La2ScO2 (I4/mmm)

La2ScO2 was built from La2BiO2 (I4/mmm) by replacing Bi by Sc.

We optimised the atoms and lattice with plane-wave r2SCAN in VASP, keeping the symmetry. We then ran all-electron WC (FLEUR) on the result. For comparison we relaxed it with PBEsol (VASP) and the machine-learned potential SevenNet-l3i5.

Computing times, on virtual CPUs of a shared Intel Xeon server
Method | k-points | One run
r2SCAN (VASP) | 9×9×9 | not given
PBEsol (VASP) | 9×9×9 | not given
WC (FLEUR) | 9×9×9 | 4.9 min on 2 CPUs
r2SCAN+rVV10 (VASP) | 9×9×9 | not given
SevenNet-l3i5 | n/a | under 1 s on 1 CPU
One run is the wall time to compute the 5-atom cell from scratch, at fixed geometry with those k-points, plus any analysis of its bands, orbitals and charges, which differs between methods.

A machine-learned potential finds that this structure, once disturbed, distorts and gains at least 48 meV per atom. The density of states is a broadened average over interpolated bands, and can be 20% or more from the value at the Fermi level itself. A review of the runs doubts the volume per atom, density of states and formation energy from PBEsol (VASP), WC (FLEUR), r2SCAN (VASP) and r2SCAN+rVV10 (VASP), as a missing or small moment may come from starting with too little spin, or none.

The crystal is tetragonal (I4/mmm). Its primitive cell in POSCAR format:
La2ScO2
1.0
0 -4.021 0
-4.021 0 0
2.0105 -2.0105 -8.5716
O La Sc
2 2 1
Direct
0.75 0.75 0.5
0.25 0.25 0.5
0.678 0.322 0.644
0.322 0.678 0.356
0 0 0

At 0 K, SevenNet-l3i5 finds it unstable, with imaginary vibration at the zone centre (down to 72i cm⁻¹).

Formation energy (eV/atom): r2SCAN gives −2.218, PBEsol gives −2.034, SevenNet-l3i5 gives −2.087
Volume per atom (Å³): r2SCAN gives 27.72, PBEsol gives 25.90, SevenNet-l3i5 gives 27.75
Bulk modulus (GPa): SevenNet-l3i5 gives 34
Density of states at E_F (states/eV per atom): r2SCAN gives 1.40, PBEsol gives 1.78, WC gives 1.72

It has no band gap in r2SCAN, and the states at the Fermi level are mainly Sc d.